Relaxed structures: LaSn2TaO6

In LaSn2TaO6, every Ta atom was replaced by Nb or Bi. Each began in the structure of LaSn2TaO6, and the atoms and the lattice relaxed within its symmetry.

LaSn2TaO6 (R-3), unstable to distortion according to a learned potential, relaxed in r2SCAN (VASP):
{"group": "R-3", "cell": {"a": 6.322, "c": 13.319}, "sites": [["La", "3a", 0, 0, 0], ["O", "18f", 0.05, 0.7844, 0.5957], ["Sn", "6c", 0, 0, 0.2789], ["Ta", "3b", 0, 0, 0.5]]}

LaSn2NbO6 (R-3), unstable to distortion according to a learned potential, relaxed in PBEsol (VASP):
{"group": "R-3", "cell": {"a": 6.236, "c": 13.286}, "sites": [["La", "3a", 0, 0, 0], ["Nb", "3b", 0, 0, 0.5], ["O", "18f", 0.044, 0.7755, 0.5943], ["Sn", "6c", 0, 0, 0.2769]]}

LaSn2BiO6 (R-3), unstable to distortion according to a learned potential, relaxed in PBEsol (VASP):
{"group": "R-3", "cell": {"a": 6.342, "c": 14.093}, "sites": [["Bi", "3b", 0, 0, 0.5], ["La", "3a", 0, 0, 0], ["O", "18f", 0.0557, 0.7831, 0.6007], ["Sn", "6c", 0, 0, 0.2832]]}

LaSn2BiO6 (R-3), held on the lattice of LaSn2TaO6, relaxed in r2SCAN (VASP):
{"group": "R-3", "cell": {"a": 6.321, "c": 13.319}, "sites": [["Bi", "3b", 0, 0, 0.5], ["La", "3a", 0, 0, 0], ["O", "18f", 0.0428, 0.7764, 0.6042], ["Sn", "6c", 0, 0, 0.2743]]}

LaSn2BiO6 (R-3), held on the lattice of LaSn2TaO6, relaxed in PBEsol (VASP):
{"group": "R-3", "cell": {"a": 6.243, "c": 13.327}, "sites": [["Bi", "3b", 0, 0, 0.5], ["La", "3a", 0, 0, 0], ["O", "18f", 0.0395, 0.7691, 0.6029], ["Sn", "6c", 0, 0, 0.272]]}
